Relaxed structures: Mg7ZnO8

Biaxial strain was applied to Mg7ZnO8 in the (010) plane. Positive strain is tensile. Indices refer to the conventional cell of the ordered crystal (P2/m). On the cubic axes of the simpler crystal in which Mg and Zn aren't told apart, (010) is of the type {110}. The atoms and the rest of the lattice relaxed, so that the only stress is the imposed one.

Mg7ZnO8 (P2/m), relaxed in PBE (VASP):
{"group": "P2/m", "cell": {"a": 5.214, "b": 3.013, "c": 9.986, "beta": 100.03}, "sites": [["Mg", "1b", 0, 0.5, 0], ["Mg", "1c", 0, 0, 0.5], ["Mg", "1d", 0.5, 0, 0], ["Mg", "2m", 0.2505, 0, 0.2504], ["Mg", "2n", 0.2509, 0.5, 0.752], ["O", "2m", 0.125, 0, 0.8758], ["O", "2m", 0.3719, 0, 0.6289], ["O", "2n", 0.12, 0.5, 0.3733], ["O", "2n", 0.3747, 0.5, 0.1248], ["Zn", "1h", 0.5, 0.5, 0.5]]}

Mg7ZnO8 (P2/m), -3% biaxial strain in the (010) plane, relaxed in PBE (VASP):
{"group": "P2/m", "cell": {"a": 5.058, "b": 3.06, "c": 9.687, "beta": 100.03}, "sites": [["Mg", "1b", 0, 0.5, 0], ["Mg", "1c", 0, 0, 0.5], ["Mg", "1d", 0.5, 0, 0], ["Mg", "2m", 0.2502, 0, 0.2502], ["Mg", "2n", 0.2514, 0.5, 0.7518], ["O", "2m", 0.1249, 0, 0.8756], ["O", "2m", 0.3714, 0, 0.6291], ["O", "2n", 0.1204, 0.5, 0.3734], ["O", "2n", 0.3744, 0.5, 0.1247], ["Zn", "1h", 0.5, 0.5, 0.5]]}

Mg7ZnO8 (P2/m), -1.5% biaxial strain in the (010) plane, relaxed in PBE (VASP):
{"group": "P2/m", "cell": {"a": 5.136, "b": 3.035, "c": 9.837, "beta": 100.03}, "sites": [["Mg", "1b", 0, 0.5, 0], ["Mg", "1c", 0, 0, 0.5], ["Mg", "1d", 0.5, 0, 0], ["Mg", "2m", 0.2503, 0, 0.2503], ["Mg", "2n", 0.2511, 0.5, 0.7519], ["O", "2m", 0.125, 0, 0.8757], ["O", "2m", 0.3717, 0, 0.629], ["O", "2n", 0.1202, 0.5, 0.3733], ["O", "2n", 0.3746, 0.5, 0.1248], ["Zn", "1h", 0.5, 0.5, 0.5]]}

Mg7ZnO8 (P2/m), +1.5% biaxial strain in the (010) plane, relaxed in PBE (VASP):
{"group": "P2/m", "cell": {"a": 5.293, "b": 2.993, "c": 10.136, "beta": 100.03}, "sites": [["Mg", "1b", 0, 0.5, 0], ["Mg", "1c", 0, 0, 0.5], ["Mg", "1d", 0.5, 0, 0], ["Mg", "2m", 0.2507, 0, 0.2505], ["Mg", "2n", 0.2505, 0.5, 0.7521], ["O", "2m", 0.1251, 0, 0.8758], ["O", "2m", 0.3721, 0, 0.6288], ["O", "2n", 0.1197, 0.5, 0.3732], ["O", "2n", 0.3749, 0.5, 0.1249], ["Zn", "1h", 0.5, 0.5, 0.5]]}

Mg7ZnO8 (P2/m), +3% biaxial strain in the (010) plane, relaxed in PBE (VASP):
{"group": "P2/m", "cell": {"a": 5.371, "b": 2.976, "c": 10.286, "beta": 100.03}, "sites": [["Mg", "1b", 0, 0.5, 0], ["Mg", "1c", 0, 0, 0.5], ["Mg", "1d", 0.5, 0, 0], ["Mg", "2m", 0.251, 0, 0.2506], ["Mg", "2n", 0.2502, 0.5, 0.7522], ["O", "2m", 0.1252, 0, 0.8759], ["O", "2m", 0.3724, 0, 0.6287], ["O", "2n", 0.1195, 0.5, 0.3731], ["O", "2n", 0.3751, 0.5, 0.125], ["Zn", "1h", 0.5, 0.5, 0.5]]}

Mg7ZnO8 (P2/m), +3% biaxial strain in the (010) plane, other dimensions held, relaxed in PBE (VASP):
{"group": "P2/m", "cell": {"a": 5.371, "b": 3.013, "c": 10.286, "beta": 100.03}, "sites": [["Mg", "1b", 0, 0.5, 0], ["Mg", "1c", 0, 0, 0.5], ["Mg", "1d", 0.5, 0, 0], ["Mg", "2m", 0.2509, 0, 0.2506], ["Mg", "2n", 0.2504, 0.5, 0.7521], ["O", "2m", 0.1252, 0, 0.8758], ["O", "2m", 0.3724, 0, 0.6286], ["O", "2n", 0.1197, 0.5, 0.3732], ["O", "2n", 0.3751, 0.5, 0.125], ["Zn", "1h", 0.5, 0.5, 0.5]]}
